Computed properties of Cs2MgSi (Cmcm)

Cs2MgSi was derived from Cs2MgPb (Cmcm) by replacing Pb by Si.

We optimised the atoms and lattice with plane-wave r2SCAN in VASP, keeping the symmetry. For comparison we relaxed it with the hybrid HSE06 (VASP) and PBEsol (VASP).

Computing times, on virtual CPUs of a shared Intel Xeon server
Method | k-points | One run
r2SCAN (VASP) | 4×4×4 | not given
PBEsol (VASP) | 4×4×4 | not given
MS2 (GPAW) | 4×4×4 | 7.6 min on 2 CPUs
B3LYP (VASP) | 2×2×2 | not given
HSE06 (VASP) | 3×3×3 | not given
One run is the wall time to compute the 8-atom cell from scratch, at fixed geometry with those k-points, plus any analysis of its bands, orbitals and charges, which differs between methods. Semilocal runs correct the energies, forces and stresses of HSE06 (VASP) for a coarse k-mesh, and a single run's time leaves them out.

The HSE06 k-mesh is coarse, which can put its gap about 0.05 eV off.

The crystal is orthorhombic (Cmcm). Its primitive cell in JSON:
{"lattice_angstrom": [[5.8926, -4.3085, 0.0], [5.8926, 4.3085, 0.0], [0.0, 0.0, 6.6872]], "species": ["Mg", "Mg", "Cs", "Cs", "Cs", "Cs", "Si", "Si"], "fractional": [[0.0, 0.0, 0.0], [0.0, 0.0, 0.5], [0.8013, 0.5332, 0.25], [0.1987, 0.4668, 0.75], [0.5332, 0.8013, 0.75], [0.4668, 0.1987, 0.25], [0.2277, 0.7723, 0.25], [0.7723, 0.2277, 0.75]]}

At 0 K, PBEsol finds no imaginary vibration at the zone centre.

Property | r2SCAN | HSE06 | PBEsol
Band gap (eV) | 0.59 | 0.69 | 0.32
Formation energy (eV/atom) | −0.007 | 0.074 | 0.045
Volume per atom (Å³) | 42.44 | 42.54 | 40.18
Bulk modulus (GPa) | 13 | n/a | 13
Harmonic-mean electron mass (m_e) | 0.268 | n/a | 0.154
Harmonic-mean hole mass (m_e) | 0.90 | n/a | 0.62

In r2SCAN the gap is direct; the valence edge is mainly Si p; the conduction edge is mainly Cs s, Si s and Si p. The hybrid B3LYP in the program VASP disagrees on the band gap, giving 1.13 eV. SOGGA in the program VASP disagrees on the harmonic-mean electron mass, giving 0.392 m_e.